Crystal record: LiTiRhGe (F-43m)

This crystal was modelled from LiHfRhGe (F-43m) by replacing Hf by Ti.

VASP relaxed the cell in r2SCAN, with PBE PAW potentials (Li_sv, Ti_sv, Ge_d, Rh_pv), a 520 eV cutoff, Gaussian smearing of 0.02 eV. A copy was also relaxed with the hybrid HSE06 (VASP).

Computing times, on virtual CPUs of a shared Intel Xeon server
Method | k-points | One run
r2SCAN (VASP) | 9×9×9 | not given
MS2 (GPAW) | 9×9×9 | 53 s on 2 CPUs
MS1 (VASP) | 9×9×9 | not given
revPBE0 (VASP) | 4×4×4 | not given
HSE06 (VASP) | 4×4×4 | not given
RPA@r2SCAN (VASP) | n/a | not given
One run is the wall time to compute the 4-atom cell from scratch, at fixed geometry with those k-points, plus any analysis of its bands, orbitals and charges, which differs between methods. Semilocal runs correct the energies, forces and stresses of revPBE0 (VASP) and HSE06 (VASP) for a coarse k-mesh, and a single run's time leaves them out. The RPA's time for a cell covers about twenty starts of its program, on the primitive cell and several k-meshes, which count as one run.

A mobility here is the drift mobility that phonons alone allow, with no impurities, defects or alloy disorder; a Hall mobility can be 0.6 to 2 times that. It is from the Boltzmann equation at the r2SCAN geometry, with bands fitted to a separate HSE06 run and spin–orbit coupling added. The phonons and couplings are PBEsol's, as the program for them takes no meta-GGA. The phonons are adjusted to match the speeds of sound and zone-centre vibrations of r2SCAN (VASP), and PBEsol's permittivity is lowered by a rule tuned to measured ones. In tests with r2SCAN the mobility was 0.7 to 1.2 times the highest measured one for the purest crystals (Si, Ge, GaAs and InP). Across 33 crystals this ratio was typically 1.3, as it was with PBEsol, and between 0.8 and 5 in four cases out of five. A change of under about 10% can be numerical. For holes, two kinds of valley lie so close in energy that HSE06's usual error could change the mobility greatly. The HSE06 k-mesh is coarse, which can put its gap about 0.05 eV off.

The crystal is cubic, F-43m (No. 216), with a = 6.018 Å. Its sites are Li 4a (0, 0, 0); Ge 4d (1/4, 1/4, 3/4); Rh 4b (0, 0, 1/2); Ti 4c (1/4, 1/4, 1/4).

Property | r2SCAN | HSE06
Band gap (eV) | 1.32 | 1.91
Formation energy (eV/atom) | −0.787 | −0.880
Volume per atom (Å³) | 13.62 | 13.45
Hole mobility at 300 K (mean over directions), in cm²/(V s) | 23.8 | n/a

In r2SCAN the gap is indirect; the conduction edge is mainly Ti d. revPBE0 typically makes a semiconductor's gap 0.6 eV too wide. The hybrid revPBE0 in the program VASP disagrees on the band gap, giving 2.60 eV.

At 0 K, r2SCAN finds no imaginary vibration at the zone centre. The RPA's numerical error is about 5 meV per atom in a crystal with a clear gap and 15 in one without, or at times three times that, so it doesn't resolve smaller differences. In RPA@r2SCAN (VASP), at the r2SCAN geometry, this crystal's formation energy from the elements is −0.730 eV/atom.